Relaxed structures: KLiNb2O6

In KLiNb2O6, every O atom was replaced by S or Se. Each began in the structure of KLiNb2O6, and the atoms and the lattice relaxed within its symmetry.

KLiNb2S6 (R32), unstable to distortion according to a learned potential, relaxed in PBE (CP2K):
{"group": "R32", "cell": {"a": 6.685, "c": 16.648}, "sites": [["K", "3b", 0, 0, 0.5], ["Li", "3a", 0, 0, 0], ["Nb", "6c", 0, 0, 0.2512], ["S", "9d", 0, 0.6219, 0], ["S", "9e", 0, 0.4501, 0.5]]}

KLiNb2Se6 (R32), unstable to distortion according to a learned potential, relaxed in PBE (CP2K):
{"group": "R32", "cell": {"a": 7.045, "c": 17.385}, "sites": [["K", "3b", 0, 0, 0.5], ["Li", "3a", 0, 0, 0], ["Nb", "6c", 0, 0, 0.2511], ["Se", "9d", 0, 0.6296, 0], ["Se", "9e", 0, 0.4445, 0.5]]}
